Relaxed structures from a DFT study of W on In's site in ZnInGaO4 (R3m); ordered model

They can include metastable forms, forms that only their symmetry keeps from distorting, and reference structures, such as a clean host or a free molecule. Many lattices were held, and may come from another functional.

A supercell with the defect (9 Ga, 8 In, 36 O, 1 W and 9 Zn atoms, charge +3), relaxed in r2SCAN:
63
Lattice="-4.9757 -8.6182 0 -9.9514 0 0 3.3171 -3.8303 -8.603" pbc="T T T"
Zn -3.337 -9.566 -8.54
Zn -4.979 -6.723 -8.541
Zn -1.668 -6.708 -8.479
O -8.294 -10.533 -8.051
O -1.663 -10.498 -8.109
O 0.018 -7.671 -8.051
O -4.948 -4.808 -8.109
O -1.66 -4.766 -8.051
O 1.634 -4.801 -8.084
O -4.978 -10.527 -8.013
O -6.63 -7.664 -8.013
O -3.344 -7.674 -7.997
Ga -11.606 -10.556 -6.151
Ga -4.993 -4.773 -6.151
O -6.628 -3.827 -6.231
Ga -8.308 -10.543 -6.075
Ga -9.95 -7.66 -6.088
O -1.656 -6.703 -6.134
Ga -8.274 -4.777 -6.14
Ga -1.657 -4.788 -6.089
Ga -4.969 -10.542 -6.043
O -9.979 -9.596 -6.003
O -6.644 -9.582 -5.98
O -3.286 -9.601 -5.996
Ga -6.638 -7.651 -6.043
Ga -3.313 -7.659 -6.05
O -8.292 -6.674 -5.994
O -4.981 -6.664 -5.995
O -3.348 -3.845 -6.004
O 0.026 -3.845 -5.994
O -9.978 -7.643 -4.134
O -3.294 -7.648 -4.116
O -1.657 -4.821 -4.134
O -8.062 -4.654 -4.071
O -5.212 -4.644 -4.061
O -6.629 -2.192 -4.061
O -6.629 -7.61 -4.045
O -3.368 -1.945 -4.048
O 0.047 -1.936 -4.045
In -13.272 -9.547 -3.078
In -9.942 -9.536 -3.1
In -8.32 -6.71 -3.106
In -4.952 -6.721 -3.08
In -9.972 -3.851 -3.107
In -3.278 -3.843 -3.099
In -6.635 -9.576 -2.996
In -11.604 -6.7 -3.043
W -6.618 -3.821 -2.939
O -11.601 -8.682 -2.045
O -8.31 -8.595 -1.996
O -4.957 -8.607 -1.989
O -9.895 -5.713 -2.022
O -3.368 -5.707 -2.045
O -6.647 -5.476 -1.981
O -8.066 -3.018 -1.981
O -5.215 -3.013 -1.952
O -1.647 -2.899 -1.996
Zn -11.598 -8.614 -0.044
Zn -8.297 -8.604 -0.024
Zn -4.98 -8.619 -0.015
Zn -9.944 -5.74 -0.008
Zn -3.309 -5.735 -0.044
Zn -1.649 -2.881 -0.024

A supercell with the defect (25 Ga, 24 In, 100 O, 1 W and 25 Zn atoms, charge +3), relaxed in r2SCAN:
175
Lattice="-8.2929 -4.7879 8.603 0 9.5758 8.603 -8.2929 4.7879 -8.603" pbc="T T T"
Ga -9.927 3.845 -6.15
Ga -6.659 3.845 -6.151
O -8.293 4.788 -6.194
Ga -8.293 6.675 -6.151
O -9.716 3.966 -4.045
O -6.871 3.967 -4.045
O -8.293 6.43 -4.045
In -13.288 1.904 -3.086
In -9.988 1.887 -3.09
In -6.597 1.887 -3.09
In -3.297 1.904 -3.086
In -11.652 4.77 -3.09
In -4.932 4.77 -3.09
In -9.957 7.707 -3.09
In -6.628 7.707 -3.09
In -8.293 10.556 -3.086
W -8.292 4.788 -2.908
O -11.552 2.906 -2.033
O -5.034 2.907 -2.033
O -8.293 3.146 -1.952
O -9.715 5.608 -1.953
O -6.871 5.608 -1.952
O -8.293 8.55 -2.033
Zn -9.96 0 0.004
Zn -6.626 0 0.005
Zn -11.626 2.863 -0.019
Zn -4.959 2.864 -0.019
Zn -13.273 5.739 0.004
Zn -3.312 5.739 0.005
Zn -11.606 8.626 0.005
Zn -8.293 8.637 -0.019
Zn -4.979 8.626 0.005
Zn -8.293 2.874 0.129
Zn -9.951 5.745 0.129
Zn -6.635 5.745 0.13
O -13.287 1.904 0.57
O -9.967 1.931 0.553
O -6.618 1.931 0.552
O -3.298 1.905 0.569
O -11.604 4.766 0.553
O -8.293 4.788 0.603
O -4.981 4.767 0.553
O -9.929 7.666 0.552
O -6.656 7.666 0.553
O -8.293 10.555 0.569
Ga -11.617 -0.961 2.513
Ga -8.293 -0.952 2.52
Ga -4.968 -0.96 2.513
O -9.963 0.004 2.502
O -6.622 0.004 2.502
Ga -13.3 1.897 2.535
Ga -3.286 1.898 2.535
O -4.935 2.85 2.55
O -8.293 2.86 2.507
Ga -14.933 4.784 2.513
Ga -1.652 4.784 2.513
O -13.271 5.734 2.502
O -3.315 5.734 2.502
O -9.963 5.752 2.507
O -6.623 5.752 2.507
Ga -13.264 7.658 2.52
Ga -3.321 7.658 2.52
O -11.6 8.626 2.502
O -4.985 8.627 2.502
O -8.293 8.665 2.55
Ga -11.609 10.541 2.513
Ga -4.976 10.541 2.513
Ga -8.293 10.569 2.535
O -13.315 -0.02 2.614
O -3.271 -0.019 2.613
Ga -9.97 1.91 2.551
Ga -6.616 1.911 2.551
O -14.967 2.843 2.614
O -11.65 2.849 2.55
O -1.618 2.843 2.613
Ga -11.623 4.775 2.551
Ga -8.293 4.788 2.583
Ga -4.962 4.775 2.551
Ga -9.946 7.679 2.551
Ga -6.639 7.679 2.551
O -9.945 11.541 2.613
O -6.64 11.541 2.613
O -11.606 -0.967 4.47
O -4.979 -0.966 4.469
O -8.293 -0.948 4.471
O -13.332 1.878 4.548
O -9.962 1.918 4.5
O -6.623 1.918 4.5
O -3.253 1.879 4.547
O -14.933 4.796 4.47
O -11.613 4.777 4.5
O -8.293 4.788 4.505
O -4.973 4.777 4.5
O -1.652 4.796 4.47
O -13.261 7.656 4.471
O -9.943 7.668 4.5
O -6.642 7.668 4.5
O -3.325 7.656 4.471
O -11.619 10.535 4.469
O -4.966 10.535 4.47
O -8.293 10.607 4.547
In -8.293 -2.874 5.517
In -14.928 8.619 5.517
In -1.657 8.619 5.517
In -9.942 0.002 5.555
In -6.643 0.002 5.555
In -11.605 2.876 5.593
In -8.293 2.871 5.587
In -4.98 2.876 5.593
In -9.953 5.746 5.587
In -6.633 5.746 5.587
In -13.262 5.753 5.555
In -3.323 5.753 5.555
In -11.613 8.609 5.555
In -8.293 8.613 5.593
In -4.972 8.609 5.555
O -9.962 -1.921 6.59
O -6.623 -1.921 6.589
O -11.638 0.941 6.625
O -8.293 0.947 6.629
O -4.947 0.941 6.625
O -13.297 3.815 6.625
O -9.954 3.829 6.634
O -6.631 3.829 6.634
O -3.288 3.815 6.625
O -14.937 6.697 6.589
O -11.619 6.709 6.629
O -8.293 6.707 6.634
O -4.966 6.709 6.629
O -1.648 6.697 6.59
O -13.268 9.588 6.589
O -9.952 9.609 6.625
O -6.634 9.609 6.625
O -3.317 9.588 6.59
Zn -9.953 -1.921 8.543
Zn -6.633 -1.921 8.543
Zn -14.933 6.705 8.543
Zn -1.652 6.705 8.543
Zn -13.273 9.58 8.543
Zn -3.312 9.58 8.543
Zn -8.293 0.945 8.602
Zn -9.954 3.829 8.608
Zn -6.631 3.829 8.608
Zn -11.621 6.71 8.602
Zn -8.292 6.706 8.608
Zn -4.964 6.71 8.602
O -8.293 -2.863 9.117
O -8.293 2.86 9.147
O -9.962 5.752 9.147
O -6.623 5.752 9.147
O -14.919 8.614 9.117
O -1.667 8.614 9.118
O -9.956 -0.038 9.162
O -6.63 -0.038 9.162
O -11.625 2.864 9.152
O -4.961 2.864 9.152
O -13.303 5.761 9.162
O -3.282 5.761 9.162
O -11.641 8.641 9.162
O -8.293 8.636 9.152
O -4.945 8.641 9.162
O -8.293 0.951 11.101
Ga -8.292 2.875 11.109
O -9.957 3.827 11.095
O -6.628 3.827 11.095
Ga -9.95 5.745 11.109
Ga -6.635 5.745 11.109
O -11.616 6.707 11.101
O -8.292 6.71 11.095
O -4.969 6.707 11.101
O -8.293 2.877 13.057
O -9.947 5.743 13.057
O -6.638 5.743 13.057
O -8.293 4.788 15.185
Zn -8.293 4.788 17.138

A supercell with the defect (9 Ga, 8 In, 36 O, 1 W and 9 Zn atoms, charge +3), relaxed in HSE06:
63
Lattice="-4.9688 -8.6062 0 -9.9376 0 0 3.3125 -3.825 -8.6122" pbc="T T T"
Zn -3.335 -9.55 -8.554
Zn -4.97 -6.717 -8.556
Zn -1.667 -6.699 -8.478
O -8.285 -10.52 -8.054
O -1.659 -10.485 -8.119
O 0.018 -7.663 -8.051
O -4.942 -4.799 -8.119
O -1.659 -4.757 -8.05
O 1.637 -4.791 -8.09
O -4.973 -10.511 -8.015
O -6.621 -7.655 -8.015
O -3.339 -7.664 -7.989
Ga -11.588 -10.542 -6.174
Ga -8.259 -4.769 -6.151
Ga -4.985 -4.765 -6.175
O -6.616 -3.82 -6.226
Ga -8.298 -10.529 -6.082
Ga -4.962 -10.53 -6.05
Ga -9.934 -7.648 -6.095
Ga -6.63 -7.639 -6.05
Ga -3.308 -7.648 -6.052
O -1.652 -6.692 -6.13
Ga -1.653 -4.78 -6.094
O -9.967 -9.586 -6.005
O -6.637 -9.57 -5.98
O -3.277 -9.593 -5.999
O -8.279 -6.662 -6.005
O -4.976 -6.649 -5.998
O -3.347 -3.84 -6.006
O 0.03 -3.84 -6.005
O -9.958 -7.63 -4.141
O -3.291 -7.638 -4.122
O -1.649 -4.809 -4.141
O -8.053 -4.649 -4.068
O -5.209 -4.634 -4.057
O -6.618 -2.194 -4.057
O -6.621 -7.598 -4.049
O -3.37 -1.946 -4.044
O 0.047 -1.935 -4.05
In -13.255 -9.534 -3.092
In -9.926 -9.514 -3.114
In -11.586 -6.689 -3.066
In -8.307 -6.697 -3.113
In -4.946 -6.713 -3.093
In -9.953 -3.846 -3.113
In -3.265 -3.839 -3.112
In -6.626 -9.563 -3.009
W -6.601 -3.812 -2.95
O -11.585 -8.669 -2.07
O -3.362 -5.699 -2.07
O -8.297 -8.582 -2.012
O -4.95 -8.595 -2.011
O -9.888 -5.709 -2.04
O -6.641 -5.465 -1.994
O -8.054 -3.018 -1.995
O -5.222 -3.016 -1.952
O -1.643 -2.894 -2.012
Zn -11.58 -8.602 -0.059
Zn -3.304 -5.726 -0.059
Zn -8.285 -8.591 -0.031
Zn -4.973 -8.607 -0.031
Zn -9.932 -5.733 -0.016
Zn -1.646 -2.878 -0.03

A supercell with the defect (9 Ga, 8 In, 36 O, 1 W and 9 Zn atoms, charge +3), relaxed in PBEsol:
63
Lattice="-4.9748 -8.6167 0 -9.9497 0 0 3.3166 -3.8296 -8.5971" pbc="T T T"
Zn -3.337 -9.565 -8.54
Zn -4.979 -6.721 -8.542
Zn -1.669 -6.706 -8.479
O -8.292 -10.53 -8.053
O -1.661 -10.495 -8.109
O 0.019 -7.67 -8.051
O -4.946 -4.806 -8.11
O -1.659 -4.763 -8.051
O 1.634 -4.8 -8.085
O -4.978 -10.526 -8.015
O -6.63 -7.662 -8.014
O -3.345 -7.673 -7.996
Ga -11.602 -10.553 -6.151
Ga -4.99 -4.773 -6.152
O -6.626 -3.827 -6.236
Ga -8.305 -10.54 -6.075
Ga -9.948 -7.658 -6.089
O -1.656 -6.702 -6.137
Ga -8.271 -4.776 -6.14
Ga -1.656 -4.788 -6.089
Ga -4.967 -10.542 -6.045
O -9.975 -9.595 -6
O -6.642 -9.58 -5.978
O -3.285 -9.601 -5.993
Ga -3.313 -7.658 -6.05
Ga -6.637 -7.649 -6.045
O -8.29 -6.673 -5.989
O -4.982 -6.662 -5.99
O -3.347 -3.843 -6.001
O 0.027 -3.845 -5.989
O -9.978 -7.642 -4.133
O -3.292 -7.646 -4.115
O -1.658 -4.82 -4.133
O -8.058 -4.652 -4.072
O -5.211 -4.642 -4.063
O -6.627 -2.193 -4.063
O -6.628 -7.609 -4.043
O -3.367 -1.944 -4.045
O 0.046 -1.935 -4.044
In -13.269 -9.546 -3.079
In -9.941 -9.535 -3.1
In -8.319 -6.708 -3.108
In -4.952 -6.719 -3.081
In -9.969 -3.85 -3.109
In -3.278 -3.842 -3.098
In -6.634 -9.575 -2.993
In -11.602 -6.699 -3.045
W -6.616 -3.821 -2.938
O -11.599 -8.681 -2.045
O -8.309 -8.593 -1.998
O -4.955 -8.605 -1.989
O -9.893 -5.712 -2.023
O -3.369 -5.706 -2.046
O -6.647 -5.479 -1.974
O -8.069 -3.016 -1.976
O -1.645 -2.9 -1.998
O -5.209 -3.01 -1.944
Zn -11.596 -8.613 -0.047
Zn -8.295 -8.603 -0.029
Zn -4.978 -8.617 -0.018
Zn -9.942 -5.738 -0.012
Zn -3.309 -5.734 -0.047
Zn -1.649 -2.88 -0.029
